TbNdNi2Cd8 (Cmmm)

The starting structure is that of Mg4TbCu (Cmmm), with the Tb on one of its sites replaced by Nd, Cu replaced by Ni, and Mg replaced by Cd.

Method
VASP relaxed the atoms and the lattice in PBE, with PBE PAW potentials (Ni_pv, Cd, Nd_3, Tb_3), a 520 eV cutoff, Gaussian smearing of 0.1 eV and 3×3×7 k-points along the computed cell's own vectors. The spins are collinear and spin–orbit coupling is left out, so no moment has an orbital part. An atom's moment is the part within a sphere round it, so the atoms' moments needn't add up to the cell's.

Computing times, on virtual CPUs of a shared Intel Xeon server
Method | k-points | Work | Runs | Total CPU time
PBE (VASP) | 3×3×7 | 1 cell of 24 atoms, relaxed | 6 | 6.7 h
A total includes any relaxation, mostly from another method's geometry, and further runs for band edges, spin states, other properties or references, whose cells and meshes can differ.

The 4f electrons of Nd are frozen in the core, as in Nd³⁺, so no computed moment includes theirs. By Hund's rules the free ion has 3.27 μB, from spin and orbit together, and a crystal's field can lower that. The 4f electrons of Tb are frozen in the core, as in Tb³⁺, so no computed moment includes theirs. By Hund's rules the free ion has 9 μB, from spin and orbit together, and a crystal's field can lower that. The PBE formation energy is against the pure elements, each relaxed by the same method, and has no fitted corrections. In a test on known compounds, such values lay typically 0.05 eV per atom from measured enthalpies, and over 0.18 in one case of ten. It doesn't show whether the crystal is stable against other compounds.

Structure
The crystal is orthorhombic (Cmmm). Its 24-atom cell in extended XYZ format, in Å:
24
Lattice="6.4141 -9.8589 0 6.4141 9.8589 0 0 0 4.1144" pbc="T T T"
Ni 4.426 -2.062 2.057
Ni 4.426 2.062 2.057
Ni 8.403 2.062 2.057
Ni 8.403 -2.062 2.057
Cd 7.936 4.789 2.057
Cd 4.892 4.789 2.057
Cd 6.414 6.531 0
Cd 6.414 -6.531 0
Cd 11.192 -1.605 2.057
Cd 7.936 -4.789 2.057
Cd 9.701 -3.315 0
Cd 1.637 -1.605 2.057
Cd 4.892 -4.789 2.057
Cd 6.414 0 2.057
Cd 11.192 1.605 2.057
Cd 1.637 1.605 2.057
Cd 9.701 3.315 0
Cd 3.127 -3.315 0
Cd 3.127 3.315 0
Cd 0 0 0
Nd 3.794 0 0
Nd 9.034 0 0
Tb 6.414 2.631 0
Tb 6.414 -2.631 0

Spin moments in μB, without the 4f electrons of Nd and Tb, in the same order of atoms:
PBE: 0.00 0.00 0.00 0.00 0.00 0.00 0.00 0.00 0.00 0.00 0.00 0.00 0.00 0.00 0.00 0.00 0.00 0.00 0.00 0.00 0.00 0.00 0.00 0.00

Results
Net spin moment of the 24-atom cell, without the 4f electrons of Nd and Tb: PBE gives 0.00 μB
Formation energy: PBE gives −0.207 eV/atom
Volume: PBE gives 21.68 Å³ per atom

In PBE the state given has no atom with a moment of 0.1 μB or more, and no gap or one of under 0.1 eV. Its spins started with sizes of 1.5 μB on Ni. The crystal was first relaxed from a start with parallel spins, and two other patterns of signs were then tried at that geometry. Both ended with much the same moments as the first. An order that wasn't tried may lie lower. The relaxation kept the symmetry of the atoms and their starting spins. Any distortions of under 0.02 Å were then averaged out.